Relaxed structures from a DFT study of Ge on Si's site in MoSi2 (P6222)

They can include metastable forms and reference structures, such as a clean host or a free molecule. Learned potentials proposed many of the starting structures, and made any amorphous part.

A periodic cell (GeMo24Si47), relaxed in r2SCAN:
72
Lattice="0 -7.9397 -6.5772 0 -7.9397 6.5772 -9.1679 0 -6.5772" pbc="T T T"
Si -8.035 -8.593 -10.964
Mo -8.024 -9.925 -8.776
Si -5.71 -8.593 -8.77
Si -8.047 -7.292 -8.771
Mo -5.73 -5.956 -8.77
Si -7.999 -4.622 -8.768
Ge -9.16 -14.588 -6.577
Si -6.862 -13.198 -6.574
Mo -9.165 -11.888 -6.573
Mo -4.581 -11.909 -6.574
Si -6.867 -10.605 -6.579
Si -4.592 -9.244 -6.581
Mo -2.308 -7.956 -6.573
Mo -6.875 -7.942 -6.574
Si -9.158 -6.643 -6.58
Si -4.576 -6.647 -6.58
Si -6.882 -5.272 -6.579
Mo -9.166 -3.97 -6.574
Mo -4.583 -3.97 -6.574
Si -6.863 -2.67 -6.577
Si -5.714 -15.228 -4.385
Mo -8.013 -13.888 -4.373
Si -5.743 -12.56 -4.379
Si -8.007 -11.258 -4.385
Si -3.423 -11.258 -4.387
Mo -5.733 -9.924 -4.388
Mo -1.15 -9.925 -4.386
Si -8.039 -8.598 -4.392
Si -3.462 -8.595 -4.384
Si -5.715 -7.288 -4.388
Si -1.15 -7.302 -4.357
Mo -8.023 -5.953 -4.393
Mo -3.44 -5.955 -4.39
Si -5.746 -4.622 -4.383
Si -1.161 -4.622 -4.385
Si -8.006 -3.319 -4.384
Si -3.423 -3.319 -4.386
Mo -5.73 -1.986 -4.387
Si -3.464 -15.23 -2.195
Mo -1.161 -13.891 -2.211
Si -3.423 -12.562 -2.199
Si -5.756 -11.259 -2.192
Si -1.174 -11.26 -2.193
Mo -8.022 -9.927 -2.197
Mo -3.441 -9.927 -2.196
Si -5.703 -8.595 -2.193
Si -1.125 -8.599 -2.184
Si -8.03 -7.303 -2.223
Si -3.463 -7.29 -2.192
Mo -5.732 -5.957 -2.195
Mo -1.151 -5.955 -2.191
Si -8.002 -4.622 -2.192
Si -3.418 -4.623 -2.194
Si -5.756 -3.32 -2.194
Si -1.173 -3.32 -2.196
Mo -3.442 -1.99 -2.199
Si -2.319 -13.197 -0.007
Si -2.283 -10.605 -0.001
Si -4.588 -9.244 -0.001
Si -0.006 -9.244 -0.002
Mo -6.854 -7.954 0.002
Mo -2.288 -7.943 0.004
Si -4.573 -6.646 -0.002
Si -2.3 -5.27 -0.002
Si -2.287 -2.67 -0.004
Si -0.007 -1.336 -0.003
Mo -1.149 -9.922 2.191
Si -3.455 -8.592 2.193
Si -1.132 -7.29 2.189
Mo -3.444 -5.953 2.184
Si -1.166 -4.62 2.191
Si -1.129 -8.593 4.385

A periodic cell (GeMo24Si47, charge -2), relaxed in r2SCAN:
72
Lattice="0 -7.9397 -6.5772 0 -7.9397 6.5772 -9.1679 0 -6.5772" pbc="T T T"
Si -8.041 -8.58 -10.962
Mo -8 -9.911 -8.759
Si -5.709 -8.583 -8.764
Si -8.042 -7.272 -8.773
Mo -5.729 -5.949 -8.755
Si -8.01 -4.62 -8.763
Ge -9.152 -14.588 -6.566
Si -6.845 -13.21 -6.564
Mo -9.163 -11.868 -6.574
Mo -4.575 -11.907 -6.567
Si -6.857 -10.6 -6.567
Si -4.589 -9.222 -6.574
Mo -6.875 -7.939 -6.558
Mo -2.336 -7.925 -6.58
Si -9.159 -6.649 -6.571
Si -4.571 -6.644 -6.57
Si -6.88 -5.266 -6.574
Mo -9.166 -3.971 -6.568
Mo -4.578 -3.97 -6.558
Si -6.858 -2.67 -6.578
Si -9.167 -1.338 -6.569
Si -5.718 -15.218 -4.391
Mo -7.997 -13.839 -4.365
Si -5.75 -12.55 -4.372
Si -7.989 -11.264 -4.378
Si -3.412 -11.259 -4.379
Mo -1.153 -9.962 -4.38
Mo -5.709 -9.906 -4.385
Si -8.042 -8.594 -4.379
Si -3.447 -8.599 -4.382
Si -5.707 -7.289 -4.377
Mo -8.015 -5.954 -4.384
Mo -3.429 -5.945 -4.382
Si -5.743 -4.615 -4.376
Si -1.15 -4.623 -4.371
Si -8.006 -3.312 -4.371
Si -3.415 -3.318 -4.376
Mo -5.728 -1.99 -4.379
Si -1.135 -7.312 -4.345
Si -3.469 -15.22 -2.186
Mo -1.145 -13.879 -2.217
Si -3.41 -12.556 -2.19
Si -5.755 -11.26 -2.187
Si -1.165 -11.256 -2.184
Mo -8.036 -9.94 -2.201
Mo -3.434 -9.932 -2.182
Si -5.695 -8.609 -2.188
Si -1.12 -8.606 -2.18
Si -8.023 -7.306 -2.211
Si -3.457 -7.294 -2.181
Mo -5.72 -5.952 -2.184
Mo -1.174 -5.959 -2.162
Si -7.993 -4.618 -2.18
Si -3.414 -4.622 -2.182
Si -5.75 -3.316 -2.181
Si -1.181 -3.323 -2.185
Mo -3.448 -1.986 -2.187
Si -2.311 -13.195 -0.005
Si -2.275 -10.601 0.005
Si -4.582 -9.243 0.007
Si -0.001 -9.233 0.003
Mo -6.815 -7.989 -0.018
Mo -2.272 -7.937 0.024
Si -4.569 -6.662 0.005
Si -2.305 -5.269 0.015
Si -2.292 -2.658 0.006
Mo -1.147 -9.914 2.203
Si -3.453 -8.586 2.204
Si -1.124 -7.289 2.207
Mo -3.462 -5.965 2.198
Si -1.17 -4.61 2.2
Si -1.124 -8.586 4.404

A periodic cell (GeMo54Si107), relaxed in r2SCAN:
162
Lattice="0 0 13.1544 13.7519 0 0 6.876 11.9095 0" pbc="T T T"
Si 4.587 1.296 0.001
Si 9.166 1.296 -0.001
Ge 13.752 1.291 0.001
Si 2.315 2.685 0.007
Si 6.876 2.669 0
Mo 4.587 3.971 0
Mo 9.166 3.972 -0.001
Mo 13.753 3.993 -0.001
Si 6.877 5.27 0
Si 11.46 5.278 -0.001
Si 16.045 5.278 0.001
Si 4.584 6.639 0
Si 9.168 6.639 0.001
Si 13.752 6.638 0.001
Mo 6.877 7.939 -0.001
Mo 16.044 7.939 0
Si 9.173 9.24 0.001
Si 13.752 9.239 0
Si 18.332 9.24 0
Si 6.876 10.571 0
Si 11.463 10.606 0.002
Si 16.041 10.606 -0.001
Mo 9.187 11.895 -0.001
Mo 13.752 11.908 -0.001
Mo 18.318 11.895 -0.001
Si 3.461 0.649 2.195
Si 8.041 0.65 2.192
Si 12.608 0.636 2.223
Mo 1.159 1.99 2.209
Mo 5.732 1.985 2.194
Mo 10.315 1.985 2.193
Si 3.425 3.322 2.2
Si 8.003 3.32 2.193
Si 12.588 3.321 2.192
Si 5.752 4.62 2.194
Si 10.334 4.62 2.193
Si 14.919 4.622 2.193
Mo 3.441 5.957 2.195
Mo 8.023 5.955 2.194
Mo 12.605 5.957 2.197
Si 5.711 7.289 2.193
Si 10.296 7.289 2.194
Si 14.878 7.29 2.194
Si 8.044 8.589 2.194
Si 12.625 8.589 2.194
Si 17.21 8.588 2.194
Mo 5.73 9.922 2.198
Mo 10.318 9.921 2.198
Mo 14.898 9.924 2.195
Si 8.007 11.257 2.192
Si 12.588 11.258 2.193
Si 17.164 11.256 2.193
Si 1.127 0.648 4.386
Si 5.71 0.65 4.386
Si 10.293 0.649 4.386
Mo 3.442 1.986 4.389
Mo 8.021 1.985 4.385
Mo 12.603 1.985 4.389
Si 5.75 3.319 4.386
Si 10.333 3.32 4.385
Si 14.921 3.323 4.388
Si 3.419 4.621 4.388
Si 8.001 4.62 4.385
Si 12.586 4.619 4.385
Mo 5.73 5.955 4.385
Mo 10.312 5.954 4.385
Mo 14.898 5.955 4.386
Si 8.042 7.289 4.386
Si 12.626 7.29 4.386
Si 17.209 7.29 4.386
Si 5.709 8.587 4.386
Si 10.294 8.588 4.386
Si 14.878 8.589 4.386
Mo 8.021 9.924 4.385
Mo 12.606 9.925 4.387
Mo 17.188 9.924 4.387
Si 10.335 11.259 4.386
Si 14.916 11.259 4.386
Si 19.501 11.253 4.394
Mo 6.876 0 6.576
Si 4.585 1.3 6.578
Si 9.167 1.3 6.577
Si 13.752 1.299 6.578
Si 2.293 2.67 6.578
Si 6.876 2.669 6.578
Si 11.459 2.67 6.578
Mo 4.585 3.97 6.577
Mo 9.168 3.97 6.575
Mo 13.752 3.97 6.577
Si 6.876 5.27 6.578
Si 11.46 5.271 6.576
Si 16.044 5.27 6.579
Si 4.584 6.638 6.578
Si 9.168 6.638 6.577
Si 13.752 6.638 6.578
Mo 6.877 7.939 6.576
Mo 11.46 7.939 6.576
Mo 16.045 7.939 6.577
Si 9.169 9.239 6.577
Si 13.752 9.239 6.578
Si 18.336 9.239 6.579
Si 6.876 10.606 6.578
Si 11.461 10.608 6.578
Si 16.043 10.608 6.578
Mo 9.169 11.908 6.576
Mo 18.336 11.908 6.577
Si 3.459 0.649 8.768
Si 8.041 0.65 8.769
Si 12.625 0.648 8.768
Mo 1.149 1.985 8.767
Mo 5.73 1.985 8.771
Mo 10.309 1.986 8.767
Si 3.42 3.32 8.77
Si 8.003 3.319 8.768
Si 12.584 3.323 8.767
Si 5.75 4.62 8.77
Si 10.333 4.622 8.767
Si 14.918 4.619 8.77
Mo 3.439 5.954 8.771
Mo 8.022 5.955 8.771
Mo 12.606 5.955 8.77
Si 5.711 7.289 8.769
Si 10.295 7.29 8.769
Si 14.878 7.29 8.769
Si 8.043 8.587 8.769
Si 12.626 8.589 8.769
Si 17.21 8.588 8.769
Mo 5.731 9.924 8.771
Mo 10.315 9.924 8.77
Mo 14.898 9.925 8.769
Si 8.003 11.253 8.76
Si 12.588 11.259 8.769
Si 17.169 11.259 8.769
Si 1.144 0.636 10.932
Mo 12.594 1.99 10.947
Si 5.711 0.65 10.962
Si 10.291 0.649 10.959
Mo 3.437 1.985 10.963
Mo 8.019 1.985 10.961
Si 5.749 3.32 10.962
Si 10.328 3.322 10.955
Si 14.917 3.321 10.963
Si 3.418 4.62 10.962
Si 8 4.62 10.961
Si 12.585 4.622 10.961
Mo 5.729 5.955 10.962
Mo 10.312 5.956 10.961
Mo 14.899 5.958 10.959
Si 8.042 7.289 10.961
Si 12.627 7.291 10.961
Si 17.208 7.289 10.961
Si 5.708 8.588 10.961
Si 10.294 8.588 10.96
Si 14.879 8.589 10.961
Mo 8.023 9.922 10.958
Mo 12.607 9.924 10.961
Mo 17.186 9.921 10.958
Si 10.341 11.256 10.961
Si 14.916 11.259 10.961
Si 19.498 11.257 10.962
Si 11.438 2.686 13.148
Mo 11.461 7.939 13.153

A periodic cell (GeMo24Si47), relaxed in HSE06:
72
Lattice="0 -7.9397 -6.5772 0 -7.9397 6.5772 -9.1679 0 -6.5772" pbc="T T T"
Si -8.035 -8.593 -10.964
Mo -8.024 -9.925 -8.776
Si -5.71 -8.593 -8.77
Si -8.047 -7.292 -8.771
Mo -5.73 -5.956 -8.77
Si -7.999 -4.622 -8.768
Ge -9.16 -14.588 -6.577
Si -6.862 -13.198 -6.574
Mo -9.165 -11.888 -6.573
Mo -4.581 -11.909 -6.574
Si -6.867 -10.605 -6.579
Si -4.592 -9.244 -6.581
Mo -2.308 -7.956 -6.573
Mo -6.875 -7.942 -6.574
Si -9.158 -6.643 -6.58
Si -4.576 -6.647 -6.58
Si -6.882 -5.272 -6.579
Mo -9.166 -3.97 -6.574
Mo -4.583 -3.97 -6.574
Si -6.863 -2.67 -6.577
Si -5.714 -15.228 -4.385
Mo -8.013 -13.888 -4.373
Si -5.743 -12.56 -4.379
Si -8.007 -11.258 -4.385
Si -3.423 -11.258 -4.387
Mo -5.733 -9.924 -4.388
Mo -1.15 -9.925 -4.386
Si -8.039 -8.598 -4.392
Si -3.462 -8.595 -4.384
Si -5.715 -7.288 -4.388
Si -1.15 -7.302 -4.357
Mo -8.023 -5.953 -4.393
Mo -3.44 -5.955 -4.39
Si -5.746 -4.622 -4.383
Si -1.161 -4.622 -4.385
Si -8.006 -3.319 -4.384
Si -3.423 -3.319 -4.386
Mo -5.73 -1.986 -4.387
Si -3.464 -15.23 -2.195
Mo -1.161 -13.891 -2.211
Si -3.423 -12.562 -2.199
Si -5.756 -11.259 -2.192
Si -1.174 -11.26 -2.193
Mo -8.022 -9.927 -2.197
Mo -3.441 -9.927 -2.196
Si -5.703 -8.595 -2.193
Si -1.125 -8.599 -2.184
Si -8.03 -7.303 -2.223
Si -3.463 -7.29 -2.192
Mo -5.732 -5.957 -2.195
Mo -1.151 -5.955 -2.191
Si -8.002 -4.622 -2.192
Si -3.418 -4.623 -2.194
Si -5.756 -3.32 -2.194
Si -1.173 -3.32 -2.196
Mo -3.442 -1.99 -2.199
Si -2.319 -13.197 -0.007
Si -2.283 -10.605 -0.001
Si -4.588 -9.244 -0.001
Si -0.006 -9.244 -0.002
Mo -6.854 -7.954 0.002
Mo -2.288 -7.943 0.004
Si -4.573 -6.646 -0.002
Si -2.3 -5.27 -0.002
Si -2.287 -2.67 -0.004
Si -0.007 -1.336 -0.003
Mo -1.149 -9.922 2.191
Si -3.455 -8.592 2.193
Si -1.132 -7.29 2.189
Mo -3.444 -5.953 2.184
Si -1.166 -4.62 2.191
Si -1.129 -8.593 4.385

A periodic cell (GeMo24Si47, charge -2), relaxed in HSE06:
72
Lattice="0 -7.9397 -6.5772 0 -7.9397 6.5772 -9.1679 0 -6.5772" pbc="T T T"
Si -8.043 -8.576 -10.962
Mo -8 -9.909 -8.757
Si -5.711 -8.581 -8.764
Si -8.041 -7.269 -8.77
Mo -5.725 -5.947 -8.75
Si -8.011 -4.617 -8.762
Ge -9.149 -14.587 -6.563
Si -6.844 -13.212 -6.562
Mo -9.163 -11.869 -6.577
Mo -4.577 -11.907 -6.572
Si -6.858 -10.6 -6.568
Si -4.587 -9.223 -6.575
Mo -6.877 -7.94 -6.56
Mo -2.329 -7.922 -6.587
Si -9.162 -6.647 -6.571
Si -4.572 -6.643 -6.57
Si -6.88 -5.268 -6.574
Mo -4.579 -3.969 -6.56
Si -6.859 -2.672 -6.578
Si -9.165 -1.341 -6.57
Si -5.72 -15.217 -4.394
Mo -7.991 -13.825 -4.359
Si -5.751 -12.549 -4.374
Si -7.988 -11.262 -4.377
Si -3.412 -11.26 -4.382
Mo -1.156 -9.963 -4.38
Mo -5.707 -9.901 -4.385
Si -8.042 -8.594 -4.38
Si -3.446 -8.597 -4.383
Si -5.707 -7.289 -4.376
Mo -8.016 -5.953 -4.381
Mo -3.429 -5.95 -4.382
Si -5.742 -4.615 -4.377
Si -1.148 -4.622 -4.37
Si -8.008 -3.312 -4.373
Si -3.416 -3.32 -4.376
Mo -5.728 -1.989 -4.377
Si -1.13 -7.311 -4.345
Si -3.47 -15.223 -2.187
Mo -1.142 -13.885 -2.211
Si -3.41 -12.556 -2.191
Si -5.754 -11.258 -2.188
Si -1.163 -11.258 -2.183
Mo -8.038 -9.936 -2.198
Mo -3.432 -9.932 -2.179
Si -5.694 -8.608 -2.188
Si -1.121 -8.606 -2.18
Si -8.022 -7.307 -2.209
Si -3.456 -7.294 -2.181
Mo -5.72 -5.95 -2.183
Mo -1.176 -5.961 -2.156
Si -7.991 -4.615 -2.179
Si -3.415 -4.622 -2.182
Si -5.75 -3.315 -2.182
Si -1.18 -3.325 -2.186
Mo -3.448 -1.987 -2.185
Si -2.309 -13.195 -0.002
Si -2.276 -10.601 0.007
Si -4.582 -9.244 0.007
Si -0.001 -9.236 0.002
Mo -6.815 -7.998 -0.028
Mo -2.276 -7.94 0.023
Si -4.573 -6.662 0.005
Si -2.307 -5.271 0.014
Mo -0.002 -3.972 0.006
Si -2.295 -2.66 0.003
Mo -1.147 -9.916 2.204
Si -3.455 -8.587 2.204
Si -1.123 -7.291 2.207
Mo -3.461 -5.968 2.2
Si -1.172 -4.61 2.201
Si -1.124 -8.588 4.404

A periodic cell (GeMo24Si47), relaxed in DD-RSH-CAM:
72
Lattice="0 -7.9397 -6.5772 0 -7.9397 6.5772 -9.1679 0 -6.5772" pbc="T T T"
Si -8.035 -8.593 -10.964
Mo -8.024 -9.925 -8.776
Si -5.71 -8.593 -8.77
Si -8.047 -7.292 -8.771
Mo -5.73 -5.956 -8.77
Si -7.999 -4.622 -8.768
Ge -9.16 -14.588 -6.577
Si -6.862 -13.198 -6.574
Mo -9.165 -11.888 -6.573
Mo -4.581 -11.909 -6.574
Si -6.867 -10.605 -6.579
Si -4.592 -9.244 -6.581
Mo -2.308 -7.956 -6.573
Mo -6.875 -7.942 -6.574
Si -9.158 -6.643 -6.58
Si -4.576 -6.647 -6.58
Si -6.882 -5.272 -6.579
Mo -9.166 -3.97 -6.574
Mo -4.583 -3.97 -6.574
Si -6.863 -2.67 -6.577
Si -5.714 -15.228 -4.385
Mo -8.013 -13.888 -4.373
Si -5.743 -12.56 -4.379
Si -8.007 -11.258 -4.385
Si -3.423 -11.258 -4.387
Mo -5.733 -9.924 -4.388
Mo -1.15 -9.925 -4.386
Si -8.039 -8.598 -4.392
Si -3.462 -8.595 -4.384
Si -5.715 -7.288 -4.388
Si -1.15 -7.302 -4.357
Mo -8.023 -5.953 -4.393
Mo -3.44 -5.955 -4.39
Si -5.746 -4.622 -4.383
Si -1.161 -4.622 -4.385
Si -8.006 -3.319 -4.384
Si -3.423 -3.319 -4.386
Mo -5.73 -1.986 -4.387
Si -3.464 -15.23 -2.195
Mo -1.161 -13.891 -2.211
Si -3.423 -12.562 -2.199
Si -5.756 -11.259 -2.192
Si -1.174 -11.26 -2.193
Mo -8.022 -9.927 -2.197
Mo -3.441 -9.927 -2.196
Si -5.703 -8.595 -2.193
Si -1.125 -8.599 -2.184
Si -8.03 -7.303 -2.223
Si -3.463 -7.29 -2.192
Mo -5.732 -5.957 -2.195
Mo -1.151 -5.955 -2.191
Si -8.002 -4.622 -2.192
Si -3.418 -4.623 -2.194
Si -5.756 -3.32 -2.194
Si -1.173 -3.32 -2.196
Mo -3.442 -1.99 -2.199
Si -2.319 -13.197 -0.007
Si -2.283 -10.605 -0.001
Si -4.588 -9.244 -0.001
Si -0.006 -9.244 -0.002
Mo -6.854 -7.954 0.002
Mo -2.288 -7.943 0.004
Si -4.573 -6.646 -0.002
Si -2.3 -5.27 -0.002
Si -2.287 -2.67 -0.004
Si -0.007 -1.336 -0.003
Mo -1.149 -9.922 2.191
Si -3.455 -8.592 2.193
Si -1.132 -7.29 2.189
Mo -3.444 -5.953 2.184
Si -1.166 -4.62 2.191
Si -1.129 -8.593 4.385

A periodic cell (GeMo24Si47, charge -2), relaxed in DD-RSH-CAM:
72
Lattice="0 -7.9397 -6.5772 0 -7.9397 6.5772 -9.1679 0 -6.5772" pbc="T T T"
Si -8.041 -8.577 -10.961
Mo -7.998 -9.91 -8.757
Si -5.711 -8.582 -8.764
Si -8.04 -7.27 -8.769
Mo -5.726 -5.947 -8.752
Si -8.012 -4.619 -8.762
Ge -9.15 -14.586 -6.564
Si -6.844 -13.212 -6.562
Mo -9.163 -11.869 -6.574
Mo -4.577 -11.907 -6.57
Si -6.857 -10.599 -6.568
Si -4.588 -9.225 -6.575
Mo -6.876 -7.94 -6.557
Mo -2.334 -7.923 -6.583
Si -9.161 -6.646 -6.571
Si -4.572 -6.642 -6.57
Si -6.88 -5.269 -6.574
Mo -4.578 -3.969 -6.558
Si -6.859 -2.67 -6.578
Si -9.166 -1.342 -6.57
Si -5.721 -15.217 -4.393
Mo -7.991 -13.829 -4.36
Si -5.749 -12.55 -4.374
Si -7.99 -11.262 -4.377
Si -3.413 -11.26 -4.382
Mo -1.156 -9.962 -4.381
Mo -5.707 -9.902 -4.386
Si -8.04 -8.595 -4.379
Si -3.446 -8.598 -4.383
Si -5.708 -7.288 -4.376
Mo -8.016 -5.953 -4.382
Mo -3.428 -5.948 -4.383
Si -5.741 -4.616 -4.377
Si -1.147 -4.623 -4.371
Si -8.01 -3.312 -4.372
Si -3.416 -3.319 -4.376
Mo -5.728 -1.99 -4.378
Si -1.133 -7.31 -4.345
Si -3.468 -15.221 -2.187
Mo -1.142 -13.881 -2.215
Si -3.411 -12.556 -2.191
Si -5.753 -11.258 -2.187
Si -1.161 -11.256 -2.184
Mo -8.037 -9.938 -2.199
Mo -3.432 -9.931 -2.18
Si -5.695 -8.61 -2.188
Si -1.121 -8.607 -2.179
Si -8.021 -7.307 -2.209
Si -3.455 -7.294 -2.18
Mo -5.72 -5.951 -2.185
Mo -1.176 -5.96 -2.159
Si -7.993 -4.617 -2.179
Si -3.416 -4.623 -2.182
Si -5.749 -3.315 -2.182
Si -1.179 -3.323 -2.185
Mo -3.447 -1.986 -2.187
Si -2.31 -13.196 -0.005
Si -2.276 -10.6 0.006
Si -4.582 -9.246 0.006
Si -0.001 -9.237 0.003
Mo -6.814 -7.995 -0.023
Mo -2.276 -7.939 0.026
Si -4.572 -6.66 0.004
Si -2.307 -5.272 0.013
Mo -0.002 -3.973 0.007
Si -2.295 -2.658 0.003
Mo -1.147 -9.915 2.203
Si -3.454 -8.587 2.204
Si -1.125 -7.29 2.207
Mo -3.462 -5.968 2.197
Si -1.171 -4.61 2.2
Si -1.125 -8.587 4.405
